Relaxed structures: Hf2SSe3

In a sheet of Hf2SSe3, one Se atom in 18 (site 1 of 3) was replaced by Sb or Te. All runs used one cell of 36 atoms, in which the atoms and the in-plane lattice relaxed.

A sheet of Hf2SSe3, relaxed in r2SCAN:
36
Lattice="0 -12.9571 0 11.2262 6.4785 0 0 0 16.209" pbc="T T F"
Se 0 -11.332 6.546
Se 1.871 -8.109 6.534
Se 5.613 -8.109 6.534
Se 0 -4.853 6.546
Se 3.742 -4.853 6.546
Se 7.484 -4.853 6.546
Se 1.871 -1.63 6.534
Se 5.613 -1.63 6.534
Se 9.355 -1.63 6.534
Se 3.742 1.626 6.546
Se 7.484 1.626 6.546
Se 9.355 4.848 6.534
Hf 0 -9.164 8.115
Hf 3.742 -9.164 8.115
Hf 1.871 -5.955 8.121
Hf 5.613 -5.955 8.121
Hf 9.355 -5.955 8.121
Hf 0 -2.685 8.115
Hf 3.742 -2.685 8.115
Hf 7.484 -2.685 8.115
Hf 1.871 0.523 8.121
Hf 5.613 0.523 8.121
Hf 9.355 0.523 8.121
Hf 7.484 3.793 8.115
S 0 -7.018 9.485
S 3.742 -7.018 9.485
S 7.484 -7.018 9.485
S 0 -0.539 9.485
S 3.742 -0.539 9.485
S 7.484 -0.539 9.485
Se 1.871 -10.262 9.682
Se 1.871 -3.783 9.682
Se 5.613 -3.783 9.682
Se 9.355 -3.783 9.682
Se 5.613 2.695 9.682
Se 9.355 2.695 9.682

A sheet of Hf2SSe3, relaxed in HISS:
36
Lattice="0 -12.9537 0 11.2217 6.4768 0 0 0 16.209" pbc="T T F"
Se 1.87 -8.106 6.542
Se 5.611 -8.106 6.542
Se 1.87 -1.629 6.542
Se 5.611 -1.629 6.542
Se 9.351 -1.629 6.542
Se 9.351 4.848 6.542
Se 0 -11.33 6.556
Se 0 -4.853 6.556
Se 3.741 -4.853 6.556
Se 7.481 -4.853 6.556
Se 3.741 1.624 6.556
Se 7.481 1.624 6.556
Hf 0 -9.161 8.114
Hf 3.741 -9.161 8.114
Hf 1.87 -5.953 8.121
Hf 5.611 -5.953 8.121
Hf 9.351 -5.953 8.121
Hf 0 -2.684 8.114
Hf 3.741 -2.684 8.114
Hf 7.481 -2.684 8.114
Hf 1.87 0.524 8.121
Hf 5.611 0.524 8.121
Hf 9.351 0.524 8.121
Hf 7.481 3.793 8.114
S 0 -7.017 9.477
S 3.741 -7.017 9.477
S 7.481 -7.017 9.477
S 0 -0.54 9.477
S 3.741 -0.54 9.477
S 7.481 -0.54 9.477
Se 1.87 -10.258 9.673
Se 1.87 -3.781 9.673
Se 5.611 -3.781 9.673
Se 9.351 -3.781 9.673
Se 5.611 2.696 9.673
Se 9.351 2.696 9.673

A sheet of Hf2SSe3, relaxed in HSE06:
36
Lattice="0 -12.9438 0 11.2148 6.4719 0 0 0 16.209" pbc="T T F"
Se 0 -11.32 6.541
Se 1.869 -8.1 6.529
Se 5.607 -8.1 6.529
Se 0 -4.848 6.541
Se 3.738 -4.848 6.541
Se 7.477 -4.848 6.541
Se 1.869 -1.628 6.529
Se 5.607 -1.628 6.529
Se 9.346 -1.628 6.529
Se 3.738 1.624 6.541
Se 7.477 1.624 6.541
Se 9.346 4.844 6.529
Hf 0 -9.155 8.115
Hf 3.738 -9.155 8.115
Hf 1.869 -5.949 8.121
Hf 5.607 -5.949 8.121
Hf 9.346 -5.949 8.121
Hf 0 -2.683 8.115
Hf 3.738 -2.683 8.115
Hf 7.477 -2.683 8.115
Hf 1.869 0.522 8.121
Hf 5.607 0.522 8.121
Hf 9.346 0.522 8.121
Hf 7.477 3.789 8.115
S 0 -7.01 9.489
S 3.738 -7.01 9.489
S 7.477 -7.01 9.489
S 0 -0.539 9.489
S 3.738 -0.539 9.489
S 7.477 -0.539 9.489
Se 1.869 -10.251 9.688
Se 1.869 -3.779 9.688
Se 5.607 -3.779 9.688
Se 9.346 -3.779 9.688
Se 5.607 2.693 9.688
Se 9.346 2.693 9.688

Sb substituting for Se (site 1 of 3) in a sheet of Hf2SSe3, 1 in 18, relaxed in r2SCAN:
36
Lattice="0 -12.9353 0 11.1985 6.4676 0 0 0 16.209" pbc="T T F"
Se 1.866 -8.088 6.516
Se 5.6 -8.093 6.515
Se 11.196 -4.85 6.533
Se 0.001 -4.844 6.53
Se 3.732 -4.844 6.53
Se 7.468 -4.846 6.53
Se 1.866 -1.629 6.52
Se 5.601 -1.627 6.518
Se 9.331 -1.625 6.515
Se 3.736 1.618 6.533
Se 7.464 1.621 6.53
Se 9.33 4.841 6.518
Hf 0.009 -9.15 8.097
Hf 3.724 -9.15 8.097
Hf 1.866 -5.945 8.12
Hf 5.596 -5.948 8.11
Hf 9.335 -5.946 8.12
Hf 3.734 -2.676 8.104
Hf 7.472 -2.683 8.101
Hf 1.866 0.531 8.117
Hf 5.597 0.521 8.12
Hf 9.335 0.52 8.11
Hf 7.459 3.784 8.101
Hf 11.197 3.792 8.104
S 0.001 -6.997 9.48
S 3.731 -6.997 9.48
S 7.461 -7.01 9.477
S 3.744 -0.543 9.484
S 7.47 -0.542 9.477
S 11.187 5.925 9.484
Se 1.866 -3.772 9.674
Se 5.602 -3.778 9.674
Se 9.331 -3.783 9.68
Se 5.6 2.685 9.68
Se 9.329 2.69 9.674
Sb 1.866 -10.242 10.047

Sb substituting for Se (site 1 of 3) in a sheet of Hf2SSe3, 1 in 18, relaxed in PBEsol:
36
Lattice="0 -12.7072 0 10.9982 6.3536 0 0 0 16.209" pbc="T T F"
Se 5.5 -7.95 6.496
Se 1.833 -7.936 6.485
Se -0.001 -4.756 6.511
Se 3.667 -4.756 6.511
Se 7.331 -4.762 6.512
Se 10.988 -4.77 6.501
Se 1.833 -1.599 6.5
Se 5.505 -1.601 6.502
Se 9.164 -1.596 6.496
Se 3.677 1.584 6.501
Se 7.333 1.592 6.512
Se 9.16 4.753 6.502
Hf 0.008 -8.989 8.084
Hf 3.658 -8.989 8.084
Hf 1.833 -5.837 8.123
Hf 5.493 -5.842 8.118
Hf 9.166 -5.841 8.125
Hf 3.668 -2.625 8.109
Hf 7.341 -2.639 8.109
Hf 1.833 0.522 8.108
Hf 5.498 0.512 8.125
Hf 9.172 0.511 8.118
Hf 7.323 3.714 8.109
Hf 10.996 3.729 8.109
S 0.007 -6.88 9.5
S 3.659 -6.88 9.5
S 7.326 -6.887 9.501
S 3.673 -0.526 9.505
S 7.338 -0.533 9.501
S 10.991 5.827 9.505
Se 1.833 -3.706 9.698
Se 5.501 -3.712 9.701
Se 9.175 -3.718 9.702
Se 5.489 2.636 9.702
Se 9.163 2.642 9.701
Sb 1.833 -10.061 10.037

Sb substituting for Se (site 1 of 3) in a sheet of Hf2SSe3, 1 in 18, relaxed in HSE06:
36
Lattice="0 -12.9183 0 11.1816 6.4591 0 0 0 16.209" pbc="T T F"
Se 1.864 -8.07 6.498
Se 5.594 -8.079 6.507
Se 0.001 -4.837 6.528
Se 3.726 -4.837 6.528
Se 7.459 -4.84 6.528
Se 11.177 -4.848 6.522
Se 1.864 -1.627 6.517
Se 5.594 -1.625 6.517
Se 9.315 -1.62 6.507
Se 3.732 1.611 6.522
Se 7.45 1.619 6.528
Se 9.314 4.834 6.517
Hf 0.01 -9.137 8.08
Hf 3.718 -9.137 8.08
Hf 1.864 -5.937 8.122
Hf 5.588 -5.938 8.112
Hf 9.322 -5.938 8.122
Hf 3.729 -2.674 8.108
Hf 7.461 -2.68 8.105
Hf 1.864 0.529 8.114
Hf 5.587 0.522 8.122
Hf 9.321 0.521 8.112
Hf 7.447 3.779 8.105
Hf 11.18 3.786 8.108
S 0.001 -6.994 9.482
S 3.726 -6.994 9.482
S 7.449 -7.001 9.485
S 3.735 -0.542 9.49
S 7.46 -0.542 9.485
S 11.173 5.917 9.49
Se 1.864 -3.768 9.684
Se 5.596 -3.773 9.684
Se 9.331 -3.775 9.685
Se 5.578 2.684 9.685
Se 9.313 2.687 9.684
Sb 1.864 -10.229 10.054

Te substituting for Se (site 1 of 3) in a sheet of Hf2SSe3, 1 in 18, relaxed in r2SCAN:
36
Lattice="0 -12.9854 0 11.2534 6.4927 0 0 0 16.209" pbc="T T F"
Se 5.629 -8.125 6.527
Se 0.002 -4.87 6.529
Se 3.749 -4.87 6.529
Se 7.509 -4.863 6.528
Se 1.876 -1.639 6.528
Se 5.622 -1.63 6.516
Se 9.375 -1.632 6.527
Se 7.496 1.63 6.528
Se 9.383 4.863 6.516
Se 0.02 -11.345 6.578
Se 1.876 -8.15 6.566
Se 3.731 1.641 6.578
Hf 3.78 -9.166 8.126
Hf 1.876 -5.964 8.115
Hf 5.631 -5.962 8.101
Hf 9.375 -5.971 8.113
Hf 3.755 -2.698 8.095
Hf 7.497 -2.69 8.092
Hf 11.225 -2.673 8.126
Hf 1.876 0.49 8.13
Hf 5.629 0.522 8.113
Hf 9.373 0.531 8.101
Hf 7.508 3.802 8.092
Hf 11.249 3.795 8.095
S 3.763 -7.006 9.475
S 7.501 -7.034 9.464
S 3.77 -0.563 9.475
S 7.504 -0.542 9.464
S 11.242 -0.513 9.475
S 11.235 5.93 9.475
Se 1.876 -3.789 9.662
Se 5.626 -3.791 9.661
Se 9.344 -3.796 9.671
Se 5.66 2.697 9.671
Se 9.378 2.701 9.661
Te 1.876 -10.284 9.999

Te substituting for Se (site 1 of 3) in a sheet of Hf2SSe3, 1 in 18, relaxed in PBEsol:
36
Lattice="0 -12.7698 0 11.0677 6.3849 0 0 0 16.209" pbc="T T F"
Se 0.018 -11.157 6.548
Se 1.845 -8.013 6.54
Se 5.538 -7.989 6.512
Se 0 -4.786 6.511
Se 3.689 -4.786 6.511
Se 7.382 -4.78 6.51
Se 1.845 -1.615 6.513
Se 5.53 -1.606 6.502
Se 9.219 -1.604 6.512
Se 3.672 1.613 6.548
Se 7.375 1.605 6.51
Se 9.227 4.779 6.502
Hf 3.715 -9.015 8.118
Hf 1.845 -5.864 8.115
Hf 5.537 -5.863 8.108
Hf 9.22 -5.872 8.113
Hf 3.694 -2.652 8.102
Hf 7.374 -2.647 8.099
Hf 11.041 -2.631 8.118
Hf 1.845 0.483 8.122
Hf 5.537 0.513 8.113
Hf 9.22 0.522 8.108
Hf 7.383 3.738 8.099
Hf 11.063 3.733 8.102
S 3.696 -6.892 9.491
S 7.378 -6.915 9.484
S 3.706 -0.545 9.491
S 7.379 -0.531 9.484
S 11.061 -0.507 9.491
S 11.051 5.84 9.491
Se 1.845 -3.729 9.684
Se 5.534 -3.73 9.686
Se 9.197 -3.737 9.69
Se 5.56 2.648 9.69
Se 9.223 2.655 9.686
Te 1.845 -10.114 10.002

Te substituting for Se (site 1 of 3) in a sheet of Hf2SSe3, 1 in 18, relaxed in HISS:
36
Lattice="0 -12.9819 0 11.2485 6.4909 0 0 0 16.209" pbc="T T F"
Se 5.626 -8.123 6.534
Se 0.003 -4.871 6.539
Se 3.746 -4.871 6.539
Se 7.507 -4.863 6.538
Se 1.875 -1.636 6.535
Se 5.619 -1.627 6.524
Se 9.372 -1.632 6.534
Se 7.491 1.628 6.538
Se 9.379 4.864 6.524
Se 0.02 -11.343 6.588
Se 1.875 -8.147 6.575
Se 3.729 1.639 6.588
Hf 3.779 -9.163 8.127
Hf 1.875 -5.964 8.116
Hf 5.63 -5.959 8.099
Hf 9.373 -5.967 8.113
Hf 3.753 -2.697 8.092
Hf 7.492 -2.689 8.09
Hf 11.22 -2.672 8.127
Hf 1.875 0.491 8.133
Hf 5.625 0.524 8.113
Hf 9.368 0.532 8.099
Hf 7.506 3.802 8.09
Hf 11.245 3.794 8.092
S 3.763 -7.006 9.468
S 7.498 -7.034 9.455
S 3.768 -0.566 9.467
S 7.5 -0.543 9.455
S 11.235 -0.515 9.468
S 11.231 5.925 9.467
Se 1.875 -3.787 9.654
Se 5.624 -3.79 9.651
Se 9.339 -3.792 9.663
Se 5.659 2.699 9.663
Se 9.374 2.701 9.651
Te 1.875 -10.28 9.987

Te substituting for Se (site 1 of 3) in a sheet of Hf2SSe3, 1 in 18, relaxed in HSE06:
36
Lattice="0 -12.9712 0 11.2409 6.4856 0 0 0 16.209" pbc="T T F"
Se 5.623 -8.115 6.521
Se 0.003 -4.865 6.525
Se 3.744 -4.865 6.525
Se 7.501 -4.857 6.523
Se 1.873 -1.637 6.522
Se 5.616 -1.627 6.511
Se 9.365 -1.63 6.521
Se 7.487 1.628 6.523
Se 9.372 4.858 6.511
Se 0.02 -11.333 6.571
Se 1.873 -8.139 6.559
Se 3.727 1.638 6.571
Hf 3.775 -9.157 8.125
Hf 1.873 -5.959 8.116
Hf 5.625 -5.955 8.101
Hf 9.366 -5.964 8.113
Hf 3.751 -2.696 8.095
Hf 7.488 -2.688 8.093
Hf 11.213 -2.671 8.125
Hf 1.873 0.489 8.129
Hf 5.622 0.522 8.113
Hf 9.363 0.53 8.101
Hf 7.5 3.798 8.093
Hf 11.237 3.79 8.095
S 3.759 -6.999 9.48
S 7.493 -7.027 9.469
S 3.765 -0.562 9.479
S 7.495 -0.541 9.469
S 11.229 -0.514 9.48
S 11.223 5.924 9.479
Se 1.873 -3.785 9.669
Se 5.62 -3.787 9.667
Se 9.335 -3.791 9.678
Se 5.653 2.695 9.678
Se 9.368 2.699 9.667
Te 1.873 -10.272 9.999
